Relaxed structures: SnSi3

Biaxial strain was applied to SnSi3 in the (0001) plane. Positive strain is tensile. Indices refer to the conventional cell of the ordered crystal (R3m). On the cubic axes of the simpler crystal in which Si and Sn aren't told apart, (0001) is of the type {111}. The atoms and the rest of the lattice relaxed, so that the only stress is the imposed one.

SnSi3 (R3m), -1.5% biaxial strain in the (0001) plane, relaxed in PBEsol:
{"group": "R3m", "cell": {"a": 3.974, "c": 40.008}, "sites": [["Si", "3a", 0, 0, 0.1321], ["Si", "3a", 0, 0, 0.1906], ["Si", "3a", 0, 0, 0.3758], ["Si", "3a", 0, 0, 0.6187], ["Si", "3a", 0, 0, 0.8753], ["Si", "3a", 0, 0, 0.9342], ["Sn", "3a", 0, 0, 0.4399], ["Sn", "3a", 0, 0, 0.6835]]}

SnSi3 (R3m), -0.75% biaxial strain in the (0001) plane, relaxed in PBEsol:
{"group": "R3m", "cell": {"a": 4.004, "c": 39.849}, "sites": [["Si", "3a", 0, 0, 0.0657], ["Si", "3a", 0, 0, 0.1249], ["Si", "3a", 0, 0, 0.3813], ["Si", "3a", 0, 0, 0.6244], ["Si", "3a", 0, 0, 0.8094], ["Si", "3a", 0, 0, 0.8682], ["Sn", "3a", 0, 0, 0.3162], ["Sn", "3a", 0, 0, 0.5599]]}

SnSi3 (R3m), +0.75% biaxial strain in the (0001) plane, relaxed in PBEsol:
{"group": "R3m", "cell": {"a": 4.065, "c": 39.559}, "sites": [["Si", "3a", 0, 0, 0.0655], ["Si", "3a", 0, 0, 0.1251], ["Si", "3a", 0, 0, 0.3813], ["Si", "3a", 0, 0, 0.6247], ["Si", "3a", 0, 0, 0.8094], ["Si", "3a", 0, 0, 0.8687], ["Sn", "3a", 0, 0, 0.3156], ["Sn", "3a", 0, 0, 0.5596]]}

SnSi3 (R3m), +1.5% biaxial strain in the (0001) plane, relaxed in PBEsol:
{"group": "R3m", "cell": {"a": 4.095, "c": 39.421}, "sites": [["Si", "3a", 0, 0, 0.1312], ["Si", "3a", 0, 0, 0.1907], ["Si", "3a", 0, 0, 0.3751], ["Si", "3a", 0, 0, 0.6186], ["Si", "3a", 0, 0, 0.8748], ["Si", "3a", 0, 0, 0.9346], ["Sn", "3a", 0, 0, 0.4406], ["Sn", "3a", 0, 0, 0.6845]]}

SnSi3 (R3m), +1.5% biaxial strain in the (0001) plane, other dimensions held, relaxed in PBEsol:
{"group": "R3m", "cell": {"a": 4.095, "c": 39.698}, "sites": [["Si", "3a", 0, 0, 0.1313], ["Si", "3a", 0, 0, 0.1906], ["Si", "3a", 0, 0, 0.3752], ["Si", "3a", 0, 0, 0.6187], ["Si", "3a", 0, 0, 0.8748], ["Si", "3a", 0, 0, 0.9345], ["Sn", "3a", 0, 0, 0.4405], ["Sn", "3a", 0, 0, 0.6844]]}
